Pt2Ti2GeSi3 (Pm)

Pt2Ti2GeSi3 was modelled from Pt2Ni2GeSi3 (Pm; itself made from PtSi by substitution) by replacing Ni by Ti.

Method
We optimised the atoms and lattice with plane-wave PBEsol, keeping the symmetry. For comparison we relaxed it with the machine-learned potential PET-OMat-S.

Computing times, on virtual CPUs of a shared Intel Xeon (Granite Rapids) server
Method | k-points | One run
PBEsol | 7×10×6 | 3 min on 1 CPU
r2SCAN+rVV10 | 7×10×6 | 3.6 min on 1 CPU
PET-OMat-S | n/a | under 1 s on 1 CPU
One run is the wall time to compute the 8-atom cell from scratch, at fixed geometry with those k-points, plus any analysis of its bands, orbitals and charges, which differs between methods.

The cell's proportions changed by 30% as it relaxed. The density of states is a broadened average over interpolated bands, and can be 20% or more from the value at the Fermi level itself.

Structure
{"space_group": "Pm (No. 6)", "abc_angstrom": [6.033, 3.039, 6.613], "angles": [90, 90.36, 90], "sites": [["Si", "1b", 0.3229, 0.5, 0.9628], ["Si", "1a", 0.1739, 0, 0.4386], ["Si", "1b", 0.8257, 0.5, 0.5312], ["Ti", "1a", 0.5022, 0, 0.6944], ["Ti", "1a", 0.0075, 0, 0.8006], ["Ge", "1a", 0.6789, 0, 0.0598], ["Pt", "1b", 0.4845, 0.5, 0.33], ["Pt", "1b", 0.0045, 0.5, 0.1827]]}

Properties
Formation energy (eV/atom): PBEsol gives −0.605, PET-OMat-S gives −0.543
Volume per atom (Å³): PBEsol gives 15.15, PET-OMat-S gives 15.83
Bulk modulus (GPa): PET-OMat-S gives 129
Density of states at E_F (states/eV per atom): PBEsol gives 0.61

It has no band gap in PBEsol.

Stability
At 0 K, PET-OMat-S finds a vibration that is very soft or unstable.